Relaxed structures: In3GaSe3S

Sheets with different numbers of (001) layers were taken from layered In3GaSe3S, stacked as in the bulk. Indices refer to the conventional cell of the ordered crystal (Pm). Each sheet stands free in vacuum, and its atoms and in-plane lattice relaxed.

In3GaSe3S (Pm), relaxed in r2SCAN+D3(BJ):
{"group": "Pm", "cell": {"a": 6.78, "b": 3.913, "c": 8.562, "beta": 105.24}, "sites": [["Ga", "1a", 0.1033, 0, 0.3409], ["In", "1a", 0.004, 0, 0.0225], ["In", "1b", 0.5033, 0.5, 0.9999], ["In", "1b", 0.6205, 0.5, 0.3352], ["S", "1a", 0.8397, 0, 0.4711], ["Se", "1a", 0.6221, 0, 0.8442], ["Se", "1b", 0.1132, 0.5, 0.8587], ["Se", "1b", 0.3095, 0.5, 0.4736]]}

In3GaSe3S (Pm), relaxed in PBE+D3(BJ):
{"group": "Pm", "cell": {"a": 6.804, "b": 3.927, "c": 8.45, "beta": 105.51}, "sites": [["Ga", "1a", 0.1046, 0, 0.3441], ["In", "1a", 0.0033, 0, 0.02], ["In", "1b", 0.5021, 0.5, 0.997], ["In", "1b", 0.6213, 0.5, 0.3382], ["S", "1a", 0.8417, 0, 0.4781], ["Se", "1a", 0.6198, 0, 0.8366], ["Se", "1b", 0.1103, 0.5, 0.851], ["Se", "1b", 0.3123, 0.5, 0.4813]]}

In3GaSe3S (Pm), relaxed in r2SCAN+rVV10:
{"group": "Pm", "cell": {"a": 6.777, "b": 3.911, "c": 8.547, "beta": 105.27}, "sites": [["Ga", "1a", 0.1035, 0, 0.3413], ["In", "1a", 0.0038, 0, 0.0223], ["In", "1b", 0.5031, 0.5, 0.9996], ["In", "1b", 0.6206, 0.5, 0.3355], ["S", "1a", 0.8401, 0, 0.4722], ["Se", "1a", 0.6217, 0, 0.8431], ["Se", "1b", 0.1127, 0.5, 0.8576], ["Se", "1b", 0.3099, 0.5, 0.4746]]}

A sheet of In3GaSe3S (Pm), 1 layer, relaxed in r2SCAN+D3(BJ):
8
Lattice="3.9082 0 0 0 6.77 0 0 0 18.2501" pbc="T T F"
S 0 0.101 6.543
Se 1.954 3.28 6.513
Ga 0 2.183 7.619
In 1.954 5.693 7.675
In 0 2.223 10.254
In 1.954 5.658 10.443
Se 1.954 3.333 11.614
Se 0 0.039 11.734

A sheet of In3GaSe3S (Pm), 1 layer, relaxed in r2SCAN+rVV10:
8
Lattice="3.9017 0 0 0 6.7586 0 0 0 18.2501" pbc="T T F"
S 0 0.101 6.539
Se 1.951 3.276 6.511
Ga 0 2.18 7.619
In 1.951 5.684 7.677
In 0 2.218 10.253
In 1.951 5.648 10.443
Se 1.951 3.326 11.616
Se 0 0.039 11.737

A sheet of In3GaSe3S (Pm), 2 layers, relaxed in r2SCAN+D3(BJ):
16
Lattice="3.9105 0 0 0 6.7747 0 0 0 26.3929" pbc="T T F"
Se 1.955 3.282 6.447
S 0 0.098 6.48
Ga 0 2.183 7.549
In 1.955 5.694 7.612
In 0 2.226 10.183
In 1.955 5.656 10.382
Se 1.955 3.328 11.544
Se 0 0.042 11.662
Se 1.955 5.532 14.734
S 0 2.358 14.751
Ga 0 4.435 15.835
In 1.955 1.177 15.876
In 0 4.474 18.468
In 1.955 1.139 18.645
Se 1.955 5.59 19.82
Se 0 2.286 19.94

A sheet of In3GaSe3S (Pm), 2 layers, relaxed in PBE+D3(BJ):
16
Lattice="3.9234 0 0 0 6.7956 0 0 0 26.3929" pbc="T T F"
S 0 0.096 6.516
Se 1.962 3.294 6.475
Ga 0 2.192 7.601
In 1.962 5.71 7.666
In 0 2.234 10.243
In 1.962 5.673 10.444
Se 1.962 3.337 11.628
Se 0 0.045 11.745
Se 1.962 5.55 14.649
S 0 2.362 14.672
In 1.962 1.18 15.814
Ga 0 4.449 15.772
In 0 4.487 18.413
In 1.962 1.143 18.592
Se 1.962 5.605 19.789
Se 0 2.295 19.911

A sheet of In3GaSe3S (Pm), 2 layers, relaxed in r2SCAN+rVV10:
16
Lattice="3.9058 0 0 0 6.7666 0 0 0 26.3929" pbc="T T F"
Se 1.953 3.279 6.447
S 0 0.097 6.478
Ga 0 2.18 7.55
In 1.953 5.688 7.616
In 0 2.222 10.183
In 1.953 5.649 10.384
Se 1.953 3.323 11.549
Se 0 0.042 11.67
S 0 2.355 14.745
Se 1.953 5.526 14.728
Ga 0 4.43 15.833
In 1.953 1.176 15.876
In 0 4.469 18.466
In 1.953 1.138 18.644
Se 1.953 5.583 19.821
Se 0 2.284 19.941
